Relaxed structures: Ti2Pd

The outermost plane of Ti on both faces of a (101) film of Ti2Pd was replaced by Mg, Hf or Bi. The film has 12 atoms in its cell. They relaxed, at the in-plane lattice that an earlier step gave it.

A (101) film of Ti2Pd, about 12 Å thick, relaxed in PBEsol:
12
Lattice="3.0865 0 0 -1.5432 5.1341 0 0 0 23.8081" pbc="T T F"
Ti 1.543 1.218 6.653
Pd 1.543 4.313 7.459
Ti 0 2.263 8.502
Ti 1.543 0.128 9.398
Pd 1.543 3.265 10.497
Ti 0 1.257 11.398
Ti 0 4.372 12.41
Pd 1.543 2.364 13.312
Ti 0 0.367 14.41
Ti 0 3.366 15.306
Pd 1.543 1.316 16.349
Ti 1.543 4.411 17.155

A (101) film of Ti2Pd, about 12 Å thick, with Mg for the outermost Ti, relaxed in PBEsol:
12
Lattice="3.0865 0 0 -1.5432 5.1341 0 0 0 23.5024" pbc="T T F"
Mg 1.543 1.05 6.272
Pd 1.543 4.207 7.381
Ti 0 2.271 8.392
Ti 1.543 0.156 9.227
Pd 1.543 3.274 10.321
Ti 0 1.259 11.246
Ti 0 4.37 12.256
Pd 1.543 2.355 13.181
Ti 0 0.34 14.276
Ti 0 3.358 15.11
Pd 1.543 1.423 16.121
Mg 1.543 4.579 17.23

A (101) film of Ti2Pd, about 12 Å thick, with Hf for the outermost Ti, relaxed in PBEsol:
12
Lattice="3.0865 0 0 -1.5432 5.1341 0 0 0 23.5024" pbc="T T F"
Hf 1.543 1.258 6.366
Pd 1.543 4.255 7.256
Ti 0 2.265 8.381
Ti 1.543 0.114 9.218
Pd 1.543 3.274 10.359
Ti 0 1.248 11.232
Ti 0 4.381 12.27
Pd 1.543 2.356 13.143
Ti 0 0.381 14.285
Ti 0 3.364 15.122
Pd 1.543 1.374 16.247
Hf 1.543 4.372 17.136

A (101) film of Ti2Pd, about 12 Å thick, with Bi for the outermost Ti, relaxed in PBEsol:
12
Lattice="3.0865 0 0 -1.5432 5.1341 0 0 0 23.5024" pbc="T T F"
Bi 1.543 1.209 6.07
Pd 1.543 4.221 7.448
Ti 0 2.224 8.357
Ti 1.543 0.13 9.272
Pd 1.543 3.27 10.318
Ti 0 1.269 11.254
Ti 0 4.361 12.249
Pd 1.543 2.359 13.184
Ti 0 0.365 14.231
Ti 0 3.405 15.145
Pd 1.543 1.408 16.055
Bi 1.543 4.42 17.432
